Relaxed structures: NaBa3Ru2O9

In NaBa3Ru2O9, one Ba atom in 6 (site 1 of 2) was replaced by Ca, Sr or Cs. All runs used one cell of 30 atoms, in which the atoms and the lattice relaxed.

NaBa3Ru2O9 (P-3m1), relaxed in r2SCAN:
{"group": "P-3m1", "cell": {"a": 5.743, "c": 7.103}, "sites": [["Ba", "1b", 0, 0, 0.5], ["Ba", "2d", "1/3", "2/3", 0.1564], ["Na", "1a", 0, 0, 0], ["O", "3f", 0, 0.5, 0.5], ["O", "6i", 0.1797, 0.3594, 0.81], ["Ru", "2d", "1/3", "2/3", 0.6587]]}

NaBa3Ru2O9 (P-3m1), relaxed in PBEsol:
{"group": "P-3m1", "cell": {"a": 5.702, "c": 7.053}, "sites": [["Ba", "1b", 0, 0, 0.5], ["Ba", "2d", "1/3", "2/3", 0.8451], ["Na", "1a", 0, 0, 0], ["O", "3f", 0, 0.5, 0.5], ["O", "6i", 0.1791, 0.3582, 0.1896], ["Ru", "2d", "1/3", "2/3", 0.3424]]}

NaBa3Ru2O9 (P-3m1), relaxed in HSE06:
{"group": "P-3m1", "cell": {"a": 5.718, "c": 7.085}, "sites": [["Ba", "1b", 0, 0, 0.5], ["Ba", "2d", "1/3", "2/3", 0.8463], ["Na", "1a", 0, 0, 0], ["O", "3f", 0, 0.5, 0.5], ["O", "6i", 0.1808, 0.3615, 0.1929], ["Ru", "2d", "1/3", "2/3", 0.3447]]}

Ca substituting for Ba (site 1 of 2) in NaBa3Ru2O9 (P-3m1), 1 in 6, relaxed in r2SCAN:
30
Lattice="5.6766 -0.0132 -0.0218 -2.8497 4.936 -0.0005 -0.0543 -0.0328 14.2665" pbc="T T T"
Na 0.024 0.013 0.068
Ba -0.015 3.282 1.097
O 3.991 0.796 1.243
O 2.686 3.059 1.247
O 1.328 0.767 1.8
Ru 2.854 1.646 2.45
O -1.289 2.542 3.314
O 3.083 0.081 3.671
O 1.614 2.624 3.674
Ca 2.741 4.873 3.65
Ru -0.011 3.282 4.622
O -0.13 1.624 5.511
O -1.508 4.01 5.507
O 1.128 3.941 5.938
Ba 2.777 1.601 5.987
Na 2.791 4.899 7.053
Ba -0.039 3.265 8.274
O 1.505 0.866 8.424
O 4.152 0.871 8.476
O 2.833 3.156 8.475
Ru 2.809 1.619 9.536
Ba -0.021 -0.015 10.695
O 1.362 2.432 10.659
O 4.202 2.423 10.717
O -0.062 4.896 10.659
Ru -0.03 3.271 11.829
O 1.317 4.048 12.841
O 0.001 1.758 12.939
O -1.325 4.053 12.939
Ba 2.822 1.627 13.089

Ca substituting for Ba (site 1 of 2) in NaBa3Ru2O9 (P-3m1), 1 in 6, relaxed in PBEsol:
30
Lattice="5.6386 -0.0133 -0.0241 -2.8308 4.903 0.0002 -0.0601 -0.0343 14.1895" pbc="T T T"
Na 0.031 0.017 0.077
Ba -0.016 3.258 1.076
O 3.936 0.773 1.213
O 2.639 3.019 1.212
O 1.293 0.745 1.833
Ru 2.83 1.632 2.44
O -1.269 2.535 3.265
Ca 2.721 4.838 3.64
O 3.077 0.091 3.667
O 1.619 2.618 3.666
Ru -0.014 3.26 4.586
O -0.149 1.595 5.459
O -1.523 3.974 5.46
O 1.093 3.898 5.937
Ba 2.754 1.589 5.96
Na 2.769 4.866 7.007
Ba -0.039 3.245 8.244
O 1.496 0.863 8.365
O 4.136 0.868 8.433
O 2.821 3.146 8.434
Ru 2.789 1.609 9.489
Ba -0.02 -0.013 10.638
O 1.346 2.413 10.595
O -0.067 4.861 10.595
O 4.166 2.404 10.669
Ru -0.028 3.252 11.76
O 1.325 4.032 12.757
O 0.011 1.747 12.878
O -1.311 4.037 12.878
Ba 2.809 1.62 13.012

Sr substituting for Ba (site 1 of 2) in NaBa3Ru2O9 (P-3m1), 1 in 6, relaxed in r2SCAN:
{"group": "P-3m1", "cell": {"a": 5.71, "c": 14.206}, "sites": [["Ba", "1b", 0, 0, 0.5], ["Ba", "2d", "1/3", "2/3", 0.3276], ["Ba", "2d", "1/3", "2/3", 0.8289], ["Na", "2c", 0, 0, 0.2489], ["O", "3e", 0, 0.5, 0], ["O", "3f", 0, 0.5, 0.5], ["O", "6i", 0.1775, 0.3549, 0.1522], ["O", "6i", 0.1791, 0.3582, 0.6555], ["Ru", "2d", "1/3", "2/3", 0.0779], ["Ru", "2d", "1/3", "2/3", 0.5796], ["Sr", "1a", 0, 0, 0]]}

Sr substituting for Ba (site 1 of 2) in NaBa3Ru2O9 (P-3m1), 1 in 6, relaxed in PBEsol:
{"group": "P-3m1", "cell": {"a": 5.673, "c": 14.11}, "sites": [["Ba", "1b", 0, 0, 0.5], ["Ba", "2d", "1/3", "2/3", 0.327], ["Ba", "2d", "1/3", "2/3", 0.8284], ["Na", "2c", 0, 0, 0.249], ["O", "3e", 0, 0.5, 0], ["O", "3f", 0, 0.5, 0.5], ["O", "6i", 0.177, 0.354, 0.1526], ["O", "6i", 0.1786, 0.3571, 0.6556], ["Ru", "2d", "1/3", "2/3", 0.0775], ["Ru", "2d", "1/3", "2/3", 0.5791], ["Sr", "1a", 0, 0, 0]]}

Sr substituting for Ba (site 1 of 2) in NaBa3Ru2O9 (P-3m1), 1 in 6, relaxed in HSE06:
{"group": "P-3m1", "cell": {"a": 5.688, "c": 14.171}, "sites": [["Ba", "1b", 0, 0, 0.5], ["Ba", "2d", "1/3", "2/3", 0.3264], ["Ba", "2d", "1/3", "2/3", 0.8277], ["Na", "2c", 0, 0, 0.2489], ["O", "3e", 0, 0.5, 0], ["O", "3f", 0, 0.5, 0.5], ["O", "6i", 0.1786, 0.3572, 0.1508], ["O", "6i", 0.1802, 0.3604, 0.6541], ["Ru", "2d", "1/3", "2/3", 0.0762], ["Ru", "2d", "1/3", "2/3", 0.5779], ["Sr", "1a", 0, 0, 0]]}

Cs substituting for Ba (site 1 of 2) in NaBa3Ru2O9 (P-3m1), 1 in 6, relaxed in r2SCAN:
{"group": "P-3m1", "cell": {"a": 5.786, "c": 14.129}, "sites": [["Ba", "1b", 0, 0, 0.5], ["Ba", "2d", "1/3", "2/3", 0.3279], ["Ba", "2d", "1/3", "2/3", 0.8324], ["Cs", "1a", 0, 0, 0], ["Na", "2c", 0, 0, 0.2481], ["O", "3e", 0, 0.5, 0], ["O", "3f", 0, 0.5, 0.5], ["O", "6i", 0.1804, 0.3608, 0.6549], ["O", "6i", 0.1845, 0.369, 0.1588], ["Ru", "2d", "1/3", "2/3", 0.0812], ["Ru", "2d", "1/3", "2/3", 0.58]]}

Cs substituting for Ba (site 1 of 2) in NaBa3Ru2O9 (P-3m1), 1 in 6, relaxed in PBEsol:
{"group": "P-3m1", "cell": {"a": 5.743, "c": 14.027}, "sites": [["Ba", "1b", 0, 0, 0.5], ["Ba", "2d", "1/3", "2/3", 0.3266], ["Ba", "2d", "1/3", "2/3", 0.8319], ["Cs", "1a", 0, 0, 0], ["Na", "2c", 0, 0, 0.2483], ["O", "3e", 0, 0.5, 0], ["O", "3f", 0, 0.5, 0.5], ["O", "6i", 0.1798, 0.3595, 0.655], ["O", "6i", 0.1838, 0.3676, 0.1592], ["Ru", "2d", "1/3", "2/3", 0.0808], ["Ru", "2d", "1/3", "2/3", 0.5793]]}

Cs substituting for Ba (site 1 of 2) in NaBa3Ru2O9 (P-3m1), 1 in 6, relaxed in HSE06:
{"group": "P-3m1", "cell": {"a": 5.757, "c": 14.108}, "sites": [["Ba", "1b", 0, 0, 0.5], ["Ba", "2d", "1/3", "2/3", 0.3257], ["Ba", "2d", "1/3", "2/3", 0.8316], ["Cs", "1a", 0, 0, 0], ["Na", "2c", 0, 0, 0.2481], ["O", "3e", 0, 0.5, 0], ["O", "3f", 0, 0.5, 0.5], ["O", "6i", 0.1815, 0.3629, 0.6531], ["O", "6i", 0.1856, 0.3713, 0.1577], ["Ru", "2d", "1/3", "2/3", 0.0799], ["Ru", "2d", "1/3", "2/3", 0.5782]]}
